Tetragonal PbZnSTe from first principles

PbZnSTe was modelled from PbCdSTe (I-4m2; itself made from PbTe by substitution) by replacing Cd by Zn.

The geometry is from r2SCAN (our DFT code, 500 eV cutoff) under symmetry constraints. Values from the hybrid HSE06 (our DFT code), PBEsol (our DFT code) and the machine-learned potential SevenNet-l3i5 follow a separate relaxation.

Computing times, on virtual CPUs of a shared AMD EPYC server
Method | k-points | One run
r2SCAN (our DFT code) | 9×9×9 | 3.3 min on 1 CPU
r2SCAN (VASP) | 9×9×9 | not given
PBEsol (our DFT code) | 9×9×9 | 2 min on 1 CPU
r2SCAN+rVV10 (our DFT code) | 9×9×9 | 1.8 min on 1 CPU
HSE06 (our DFT code) | 9×9×9 | 1.7 min on 16 CPUs
SevenNet-l3i5 | n/a | under 1 s on 1 CPU
One run is the wall time to compute the 8-atom cell from scratch, at fixed geometry with those k-points, plus any analysis of its bands, orbitals and charges, which differs between methods.

A machine-learned potential finds that this structure, once disturbed, distorts and gains at least 168 meV per atom. Spin-orbit coupling is left out of the properties listed below, though the crystal holds Pb and Te. The formation energy's elemental references include the S8 molecule.

Property | Method and value
Band gap (eV) | r2SCAN gives 0.09, HSE06 gives 0.32, PBEsol gives 0.00
Formation energy (eV/atom) | r2SCAN gives −0.361, HSE06 gives −0.331, PBEsol gives −0.242, SevenNet-l3i5 gives −0.291
Volume per atom (Å³) | r2SCAN gives 26.19, HSE06 gives 26.20, PBEsol gives 25.05, SevenNet-l3i5 gives 26.38
Harmonic-mean electron mass (m_e) | HSE06 gives 0.220
Harmonic-mean hole mass (m_e) | HSE06 gives 0.29

At 0 K, SevenNet-l3i5 finds it unstable, with imaginary vibration at the zone centre (down to 141i cm⁻¹).

{"space_group": "I-4m2 (No. 119)", "abc_angstrom": [6.124, 6.124, 11.174], "angles": [90, 90, 90], "sites": [["S", "4f", 0, 0.5, 0.0281], ["Zn", "2c", 0, 0.5, 0.25], ["Zn", "2b", 0, 0, 0.5], ["Te", "4e", 0, 0, 0.2739], ["Pb", "2a", 0, 0, 0], ["Pb", "2d", 0.5, 0, 0.25]]}